Relaxed structures: Hf3ZrO8

Biaxial strain was applied to Hf3ZrO8 in the (110) plane. Positive strain is tensile. Indices refer to the conventional cell of the ordered crystal (P-4m2). On the cubic axes of the simpler crystal in which Zr and Hf aren't told apart, (110) is of the type {100}. The atoms and the rest of the lattice relaxed, so that the only stress is the imposed one.

Hf3ZrO8 (P-4m2), relaxed in LDA (VASP):
{"group": "P-4m2", "cell": {"a": 3.536, "c": 10.169}, "sites": [["Hf", "1d", 0, 0, 0.5], ["Hf", "2f", 0.5, 0.5, 0.2509], ["O", "2g", 0, 0.5, 0.1051], ["O", "2g", 0, 0.5, 0.3538], ["O", "2g", 0, 0.5, 0.6029], ["O", "2g", 0, 0.5, 0.8519], ["Zr", "1a", 0, 0, 0]]}

Hf3ZrO8 (P-4m2), -0.8% biaxial strain in the (110) plane, relaxed in LDA (VASP):
{"group": "C222", "cell": {"a": 4.961, "b": 5.017, "c": 10.088}, "sites": [["Hf", "2d", 0, 0, 0.5], ["Hf", "4j", 0, 0.5, 0.2508], ["O", "4k", 0.25, 0.25, 0.1464], ["O", "4k", 0.25, 0.25, 0.3955], ["O", "4k", 0.25, 0.25, 0.6446], ["O", "4k", 0.25, 0.25, 0.8933], ["Zr", "2a", 0, 0, 0]]}

Hf3ZrO8 (P-4m2), +0.8% biaxial strain in the (110) plane, relaxed in LDA (VASP):
{"group": "C222", "cell": {"a": 4.984, "b": 5.041, "c": 10.251}, "sites": [["Hf", "2d", 0, 0, 0.5], ["Hf", "4j", 0, 0.5, 0.2509], ["O", "4k", 0.25, 0.25, 0.1034], ["O", "4k", 0.25, 0.25, 0.3521], ["O", "4k", 0.25, 0.25, 0.6012], ["O", "4k", 0.25, 0.25, 0.8502], ["Zr", "2a", 0, 0, 0]]}

Hf3ZrO8 (P-4m2), +1.6% biaxial strain in the (110) plane, relaxed in LDA (VASP):
{"group": "C222", "cell": {"a": 4.967, "b": 5.081, "c": 10.332}, "sites": [["Hf", "2d", 0, 0, 0.5], ["Hf", "4j", 0, 0.5, 0.2509], ["O", "4k", 0.25, 0.25, 0.1018], ["O", "4k", 0.25, 0.25, 0.3504], ["O", "4k", 0.25, 0.25, 0.5995], ["O", "4k", 0.25, 0.25, 0.8485], ["Zr", "2a", 0, 0, 0]]}

Hf3ZrO8 (P-4m2), +1.6% biaxial strain in the (110) plane, other dimensions held, relaxed in LDA (VASP):
{"group": "C222", "cell": {"a": 5.001, "b": 5.081, "c": 10.332}, "sites": [["Hf", "2d", 0, 0, 0.5], ["Hf", "4j", 0, 0.5, 0.2509], ["O", "4k", 0.25, 0.25, 0.1014], ["O", "4k", 0.25, 0.25, 0.35], ["O", "4k", 0.25, 0.25, 0.5991], ["O", "4k", 0.25, 0.25, 0.8481], ["Zr", "2a", 0, 0, 0]]}
